CsLiAu2F8 (Imm2)

This crystal was modelled from CsAuF4 (Immm) by replacing 50% of the Cs by Rb in an ordered pattern, then replacing Rb by Li.

How was it computed?
Structure relaxed by PBEsol in our DFT code. Relaxed separately: the hybrid HSE06 (our DFT code) and the hybrid HISS+SOC (our DFT code).

Computing times, on virtual CPUs of a shared AMD EPYC server
Method | k-points | One run
PBEsol (our DFT code) | 6×6×6 | 72 s on 1 CPU
r2SCAN (our DFT code) | 6×6×6 | 71 s on 1 CPU
HSE06 (our DFT code) | 3×3×3 | 1.8 min on 1 CPU
HSE06 (VASP) | 3×3×3 | not given
HISS+SOC (our DFT code) | 3×3×3 | 5.4 min on 4 CPUs
One run is the wall time to compute the 12-atom cell from scratch, at fixed geometry with those k-points, plus any analysis of its bands, orbitals and charges, which differs between methods. Semilocal runs correct the energies, forces and stresses of HSE06 (our DFT code) and HISS+SOC (our DFT code) for a coarse k-mesh, and a single run's time leaves them out.

An atom moved by 1.7 Å as the cell relaxed, so its bonds may not be those that it was built with. A machine-learned potential finds that this structure, once disturbed, distorts and gains at least 39 meV per atom. HISS is a doubly range-separated hybrid on PBE, with exact exchange only at middle range. The HSE06 k-mesh is coarse, which can put its gap about 0.05 eV off.

Where are the atoms?
The crystal is orthorhombic (Imm2). Its primitive cell in extended XYZ format, in Å:
12
Lattice="-2.6809 3.1793 6.3434 2.6809 -3.1793 6.3434 2.6809 3.1793 -6.3434" pbc="T T T"
F 2.681 -1.917 6.262
F 2.681 1.917 6.262
F 2.681 0 4.361
F 0 3.179 1.882
F 0 1.792 4.736
F 2.681 1.366 1.122
F 2.681 1.387 -1.607
F 0 1.813 7.466
Li 0 0 4.455
Cs 0 0 9.711
Au 0 3.179 6.136
Au 2.681 0 6.306

What does the calculation predict?
Property | Method and value
Band gap (eV) | PBEsol gives 2.09, HSE06 gives 4.29, HISS+SOC gives 5.35
Formation energy (eV/atom) | PBEsol gives −1.685, HSE06 gives −1.738
Volume per atom (Å³) | PBEsol gives 18.02, HSE06 gives 19.15, HISS+SOC gives 18.51
Harmonic-mean hole mass (m_e) | PBEsol gives 2.45, HSE06 gives 2.86
Mean electronic permittivity | PBEsol gives 2.42

In PBEsol the gap is nearly direct; the valence edge is mainly F p and Au d; the conduction edge is mainly Au d and F p.

What is known of its stability?
At 0 K, PBEsol finds it unstable, with imaginary vibration at the zone centre (down to 201i cm⁻¹).